Relaxed structures: Rh3In4

Films of Rh3In4 were cut with (0001) or (10-11) faces. Each has the bulk's composition, and bare surfaces. The in-plane lattice was held at the bulk's, and all atoms relaxed.

The (10-11) surface of Rh3In4 (R-3m), 11.5 Å film, relaxed in r2SCAN:
21
Lattice="4.5056 0 0 -2.2528 7.4025 0 0 0 23.55" pbc="T T F"
In 2.253 6.196 6.517
Rh 0 1.349 7.137
In 0 3.986 7.489
Rh 0 6.69 7.925
In 2.253 2.042 8.335
Rh 2.253 4.779 8.878
In 0 0.109 9.441
In 0 5.288 10.305
Rh 2.253 0.581 10.835
In 2.253 3.254 11.227
Rh 2.253 6.028 11.775
In 0 1.399 12.323
Rh 0 4.072 12.715
In 0 6.767 13.245
In 2.253 4.544 14.109
Rh 2.253 7.277 14.672
In 0 2.612 15.215
Rh 0 5.366 15.625
In 2.253 0.667 16.061
Rh 2.253 3.304 16.413
In 2.253 5.859 17.033

The (10-11) surface of Rh3In4 (R-3m), 11.5 Å film, relaxed in PBEsol:
21
Lattice="4.484 0 0 -2.242 7.3579 0 0 0 23.55" pbc="T T F"
In 2.242 6.155 6.534
Rh 0 1.337 7.159
In 0 3.968 7.495
Rh 0 6.665 7.95
In 2.242 2.042 8.351
Rh 2.242 4.76 8.89
In 0 0.115 9.455
In 0 5.25 10.308
Rh 2.242 0.571 10.842
In 2.242 3.234 11.226
Rh 2.242 5.992 11.775
In 0 1.392 12.324
Rh 0 4.054 12.708
In 0 6.734 13.242
In 2.242 4.51 14.095
Rh 2.242 7.223 14.66
In 0 2.583 15.199
Rh 0 5.318 15.6
In 2.242 0.658 16.055
Rh 2.242 3.288 16.392
In 2.242 5.828 17.016
